Relaxed structures: FeCoB2

In FeCoB2, every Fe atom was replaced by Mn or Ru. Each began in the structure of FeCoB2, and the atoms and the lattice relaxed within its symmetry.

RuCoB2 (I-4m2), held on the lattice of FeCoB2, relaxed in PBEsol:
{"group": "I-4m2", "cell": {"a": 2.909, "c": 14.561}, "sites": [["B", "4e", 0, 0, 0.3516], ["B", "4f", 0, 0.5, 0.0793], ["Co", "4f", 0, 0.5, 0.5504], ["Ru", "4e", 0, 0, 0.1894]]}
